Trigonal EuNb3W3Sn5 from first principles

The starting structure is that of ErNb6Sn5 (R-3m), with Er replaced by Eu, and the Nb on one of its sites replaced by W.

VASP relaxed the atoms and the lattice in PBE+U, with PBE PAW potentials (Nb_pv, Sn_d, Eu, W_sv), a 520 eV cutoff, Gaussian smearing of 0.1 eV, U = 6 eV on Eu f and 5×5×5 k-points along the computed cell's own vectors. The spins are collinear and spin–orbit coupling is left out, so no moment has an orbital part. An atom's moment is the part within a sphere round it, so the atoms' moments needn't add up to the cell's. In a test, a search of spin orders like the one below ended with antiparallel spins for three in four known antiferromagnets, and with parallel ones for seven in eight ferromagnets.

Computing times, on virtual CPUs of a shared Intel Xeon server
Method | k-points | Work | Runs | Total CPU time
PBE+U (VASP) | 5×5×5 | 1 cell of 24 atoms, relaxed | 3 | 43 h
A total includes any relaxation, mostly from another method's geometry, and further runs for band edges, spin states, other properties or references, whose cells and meshes can differ.

The PBE+U formation energy is against the pure elements, each relaxed by the same method, and has no fitted corrections. In a test on known compounds, such values lay typically 0.05 eV per atom from measured enthalpies, and over 0.18 in one case of ten. It doesn't show whether the crystal is stable against other compounds.

Net spin moment of the 24-atom cell: PBE+U gives 14.02 μB
Formation energy: PBE+U gives −0.022 eV/atom
Volume: PBE+U gives 20.82 Å³ per atom

In PBE+U the state given has parallel spins, and no gap or one of under 0.1 eV. Its spins started with sizes of 7 μB on Eu. The crystal was first relaxed from a start with parallel spins, and one other pattern of signs was then tried at that geometry. The first state is the one given. The other had antiparallel spins that cancel, and lay within 1 meV per atom of Eu of it, above or below. So small a difference leaves the true order open. The relaxation kept the symmetry of the atoms and their starting spins. Any distortions of under 0.02 Å were then averaged out.

The crystal is trigonal (R-3m). Its 24-atom cell in fractional coordinates:
a, b, c = 5.815, 5.815, 17.384 Å; α, β, γ = 90°, 99.63°, 120°
Nb 0.5946 0.5486 0.1432
Nb 0.5946 0.0459 0.1432
Nb 0.0973 0.5486 0.1432
Nb 0.4054 0.4514 0.8568
Nb 0.9027 0.4514 0.8568
Nb 0.4054 0.9541 0.8568
Sn 0.2958 0.1479 0.4436
Sn 0.7042 0.8521 0.5564
Sn 0.0582 0.0291 0.0873
Sn 0.9418 0.9709 0.9127
Sn 0.6668 0.3334 0.0003
Sn 0.3332 0.6666 0.9997
Sn 0.4743 0.2372 0.7115
Sn 0.5257 0.7628 0.2885
Sn 0.1443 0.5721 0.7164
Sn 0.8557 0.4279 0.2836
Eu 0.1795 0.0897 0.2692
Eu 0.8205 0.9103 0.7308
W 0.2006 0.8305 0.5708
W 0.7403 0.3702 0.5708
W 0.2006 0.3702 0.5708
W 0.2597 0.6298 0.4292
W 0.7994 0.1695 0.4292
W 0.7994 0.6298 0.4292

Spin moments in μB, in the same order of atoms:
PBE+U: −0.02 −0.02 −0.02 −0.02 −0.02 −0.02 0.00 0.00 −0.01 −0.01 0.00 0.00 0.00 0.00 0.00 0.00 6.70 6.70 −0.01 −0.01 −0.01 −0.01 −0.01 −0.01